Crystal record: Ga3BNAs3 (Pmm2)

This crystal was built from Ga3AlNP3 (Pmm2; itself made from GaP by substitution) by replacing P by As, then replacing Al by B.

We optimised the atoms and lattice with plane-wave r2SCAN in our DFT code, keeping the symmetry. For comparison we relaxed it with the hybrid HSE06 (our DFT code) and PBEsol (our DFT code).

Computing times, on virtual CPUs of a shared AMD EPYC server
Method | k-points | One run
r2SCAN (our DFT code) | 11×11×4 | 2.5 min on 1 CPU
PBEsol (our DFT code) | 11×11×4 | 80 s on 1 CPU
MS-PBEl (VASP) | 11×11×4 | not given
r2SCAN+SOC (our DFT code) | 11×11×4 | 2.5 min on 2 CPUs
HSE06 (our DFT code) | 10×10×4 | 90 s on 8 CPUs
HISS (our DFT code) | 10×10×4 | 92 s on 8 CPUs
One run is the wall time to compute the 8-atom cell from scratch, at fixed geometry with those k-points, plus any analysis of its bands, orbitals and charges, which differs between methods.

The hardness isn't simulated, but is estimated as 0.151 times the shear modulus, by Teter's empirical rule. In tests on known covalent crystals, that was typically within 20% of the measured hardness, and at times 50% off. It leaves out the hardening of real samples by alloying, dopants and other defects.

data_Ga3BNAs3
_symmetry_space_group_name_H-M 'Pmm2'
_symmetry_Int_Tables_number 25
_cell_length_a 3.633
_cell_length_b 3.641
_cell_length_c 10.39
_cell_angle_alpha 90
_cell_angle_beta 90
_cell_angle_gamma 90
loop_
_atom_site_label
_atom_site_fract_x
_atom_site_fract_y
_atom_site_fract_z
N1 0.5 0 0.366
B1 0 0 0.0133
As1 0 0.5 0.6085
As2 0.5 0 0.9023
As3 0 0.5 0.1229
Ga1 0.5 0.5 0.2718
Ga2 0 0 0.4616
Ga3 0.5 0.5 0.7536

B has 4 As at 2.15 Å.

Band gap (eV): r2SCAN gives 0.00, HSE06 gives 0.16, PBEsol gives 0.00
Formation energy (eV/atom): r2SCAN gives −0.152, HSE06 gives −0.121, PBEsol gives −0.066
Volume per atom (Å³): r2SCAN gives 17.18, HSE06 gives 17.19, PBEsol gives 17.07
Bulk modulus (GPa): PBEsol gives 101
Vickers hardness estimate (GPa): PBEsol gives 8.9
Shear modulus (GPa): PBEsol gives 59

It has no band gap in r2SCAN. The hybrid HISS in our DFT code disagrees on the band gap, giving 0.55 eV.

At 0 K, r2SCAN finds no imaginary vibration at the zone centre.